Computed properties of Hf4CN (I41md)

The starting structure is a calculated one from the Alexandria database (agm003742746).

Method
We optimised the atoms and lattice with plane-wave r2SCAN in our DFT code, keeping the symmetry. We then ran the hybrid HSE06 (our DFT code) on the result. For comparison we relaxed it with PBEsol (our DFT code) and the machine-learned potential PET-MAD-S 1.6.

Computing times, on virtual CPUs of a shared Intel Xeon server
Method | k-points | One run
r2SCAN (our DFT code) | 6×6×6 | 3.6 min on 2 CPUs
r2SCAN (VASP) | 6×6×6 | not given
PBEsol (our DFT code) | 6×6×6 | 2.7 min on 2 CPUs
HSE06 (our DFT code) | 6×6×6 | 5.9 min on 12 CPUs
HSE12s (our DFT code) | 6×6×6 | 6 min on 12 CPUs
PET-MAD-S 1.6 | n/a | under 1 s on 1 CPU
One run is the wall time to compute the 12-atom cell from scratch, at fixed geometry with those k-points, plus any analysis of its bands, orbitals and charges, which differs between methods.

The formation energy's elemental references include diamond-cubic C. HSE06 tends to make a metal's bands too wide and its moments too large, so a GGA is often nearer to measurement. The density of states is a broadened average over interpolated bands, and can be 20% or more from the value at the Fermi level itself.

Structure
The crystal is tetragonal (I41md). Its primitive cell in extended XYZ format, in Å:
12
Lattice="-3.7937 3.7937 3.2973 3.7937 -3.7937 3.2973 3.7937 3.7937 -3.2973" pbc="T T T"
C 0 0 3.254
C 3.794 0 1.605
N 0 0 0.01
N 0 3.794 1.659
Hf 0 1.537 4.949
Hf 2.257 0 3.3
Hf 3.794 2.257 1.651
Hf 1.537 3.794 0.003
Hf 0 1.55 1.61
Hf -1.55 3.794 3.259
Hf 3.794 2.244 -1.687
Hf 1.55 3.794 3.259

Properties
Method | Formation energy (eV/atom) | Volume per atom (Å³) | Density of states within 0.4 eV of E_F (states/eV per atom)
r2SCAN | −1.061 | 15.82 | 0.43
HSE06 | n/a | n/a | 0.36
PBEsol | −1.016 | 15.52 | 0.49
PET-MAD-S 1.6 | −1.072 | 15.65 | n/a

It has no band gap in r2SCAN, and the states at the Fermi level are mainly Hf d. It has none in HSE06 or HSE12s either.

Stability
At 0 K, PET-MAD-S 1.6 finds it unstable against strain.